Pd5AuIn2 (I4/mmm)

The starting structure is a calculated one from the Alexandria database (agm003466579).

How was it computed?
Our DFT code relaxed the cell in r2SCAN, with our DFT code's soft PAW datasets, plane waves to 500 eV, Gaussian smearing of 0.1 eV. A copy was also relaxed with PBEsol (our DFT code).

Computing times, on virtual CPUs of a shared AMD EPYC server
Method | k-points | One run
r2SCAN (our DFT code) | 9×9×9 | 74 s on 1 CPU
PBEsol (our DFT code) | 9×9×9 | 50 s on 1 CPU
OFR2 (VASP) | 9×9×9 | not given
r2SCAN+SOC (our DFT code) | 9×9×9 | 1.7 min on 2 CPUs
HSE06 (our DFT code) | 7×7×7 | 38 s on 8 CPUs
One run is the wall time to compute the 8-atom cell from scratch, at fixed geometry with those k-points, plus any analysis of its bands, orbitals and charges, which differs between methods.

The resistivity is only the part that phonons cause in a perfect, ordered crystal, by the Boltzmann equation with harmonic phonons and no thermal expansion. In tests, half of 74 compounds measured 1.1 to 2 times r2SCAN's value, or 1.2 to 2.1 times PBEsol's, in part from their defects. A quarter measured more, carbides often several times as much, and a few about a third less than was computed. Spin-orbit coupling is left out, and can matter with Au: in tests with Ta, W, Re, Ir and Pt, leaving it out put the resistivity 4 to 36% low. The mean over directions is the inverse of the mean conductivity, and is near a polycrystal's value.

What does the calculation predict?
Formation energy (eV/atom): r2SCAN gives −0.482, PBEsol gives −0.450
Volume per atom (Å³): r2SCAN gives 16.32, PBEsol gives 15.96
Resistivity from phonons at 300 K (mean over directions), in μΩ cm: r2SCAN gives 9.08, PBEsol gives 10.46
Bulk modulus (GPa): PBEsol gives 170

It has no band gap in r2SCAN, and the states at the Fermi level are mainly Pd d. It has none in HSE06 either.

What is known of its stability?
At 0 K, r2SCAN finds no imaginary vibration in a supercell of 64 atoms.

Where are the atoms?
The crystal is tetragonal (I4/mmm). Its primitive cell in POSCAR format:
Pd5AuIn2
1.0
-2.8967 2.8967 3.8897
2.8967 -2.8967 3.8897
2.8967 2.8967 -3.8897
Pd In Au
5 2 1
Direct
0 0 0
0.5 0.5 0.5
0.5 0 0
0 0 0.5
0 0.5 0
0.5 0 0.5
0 0.5 0.5
0.5 0.5 0